Relaxed structures: Ti4GaGeN2

In Ti4GaGeN2, every Ga atom was replaced by Al or In. Each began in the structure of Ti4GaGeN2, and the atoms and the lattice relaxed within its symmetry.

Ti4GaGeN2 (P-6m2), relaxed in SOGGA11 (VASP):
{"group": "P-6m2", "cell": {"a": 3.045, "c": 13.246}, "sites": [["Ga", "1a", 0, 0, 0], ["Ge", "1d", "1/3", "2/3", 0.5], ["N", "2i", "2/3", "1/3", 0.2526], ["Ti", "2g", 0, 0, 0.3404], ["Ti", "2h", "1/3", "2/3", 0.1672]]}

Ti4GaGeN2 (P-6m2), relaxed in LDA (GPAW):
{"group": "P-6m2", "cell": {"a": 2.966, "c": 12.912}, "sites": [["Ga", "1a", 0, 0, 0], ["Ge", "1d", "1/3", "2/3", 0.5], ["N", "2i", "2/3", "1/3", 0.2518], ["Ti", "2g", 0, 0, 0.3413], ["Ti", "2h", "1/3", "2/3", 0.1651]]}

Ti4GaGeN2 (P-6m2), relaxed in r2SCAN+D3(BJ)-ATM (our DFT code):
{"group": "P-6m2", "cell": {"a": 2.996, "c": 13.05}, "sites": [["Ga", "1a", 0, 0, 0], ["Ge", "1d", "1/3", "2/3", 0.5], ["N", "2i", "2/3", "1/3", 0.252], ["Ti", "2g", 0, 0, 0.3418], ["Ti", "2h", "1/3", "2/3", 0.1648]]}

Ti4AlGeN2 (P-6m2), relaxed in SOGGA11 (VASP):
{"group": "P-6m2", "cell": {"a": 3.034, "c": 13.396}, "sites": [["Al", "1a", 0, 0, 0], ["Ge", "1d", "1/3", "2/3", 0.5], ["N", "2i", "2/3", "1/3", 0.2549], ["Ti", "2g", 0, 0, 0.3418], ["Ti", "2h", "1/3", "2/3", 0.1695]]}

Ti4AlGeN2 (P-6m2), relaxed in LDA (GPAW):
{"group": "P-6m2", "cell": {"a": 2.958, "c": 13.097}, "sites": [["Al", "1a", 0, 0, 0], ["Ge", "1d", "1/3", "2/3", 0.5], ["N", "2i", "2/3", "1/3", 0.2549], ["Ti", "2g", 0, 0, 0.3433], ["Ti", "2h", "1/3", "2/3", 0.1687]]}

Ti4AlGeN2 (P-6m2), relaxed in r2SCAN+D3(BJ)-ATM (our DFT code):
{"group": "P-6m2", "cell": {"a": 2.983, "c": 13.243}, "sites": [["Al", "1a", 0, 0, 0], ["Ge", "1d", "1/3", "2/3", 0.5], ["N", "2i", "2/3", "1/3", 0.2549], ["Ti", "2g", 0, 0, 0.3437], ["Ti", "2h", "1/3", "2/3", 0.168]]}

Ti4InGeN2 (P-6m2), relaxed in SOGGA11 (VASP):
{"group": "P-6m2", "cell": {"a": 3.092, "c": 13.597}, "sites": [["Ge", "1d", "1/3", "2/3", 0.5], ["In", "1a", 0, 0, 0], ["N", "2i", "2/3", "1/3", 0.2618], ["Ti", "2g", 0, 0, 0.3461], ["Ti", "2h", "1/3", "2/3", 0.1814]]}

Ti4InGeN2 (P-6m2), relaxed in LDA (GPAW):
{"group": "P-6m2", "cell": {"a": 3.008, "c": 13.214}, "sites": [["Ge", "1d", "1/3", "2/3", 0.5], ["In", "1a", 0, 0, 0], ["N", "2i", "2/3", "1/3", 0.2602], ["Ti", "2g", 0, 0, 0.3465], ["Ti", "2h", "1/3", "2/3", 0.178]]}

Ti4InGeN2 (P-6m2), relaxed in r2SCAN+D3(BJ)-ATM (our DFT code):
{"group": "P-6m2", "cell": {"a": 3.038, "c": 13.404}, "sites": [["Ge", "1d", "1/3", "2/3", 0.5], ["In", "1a", 0, 0, 0], ["N", "2i", "2/3", "1/3", 0.2608], ["Ti", "2g", 0, 0, 0.3472], ["Ti", "2h", "1/3", "2/3", 0.1782]]}
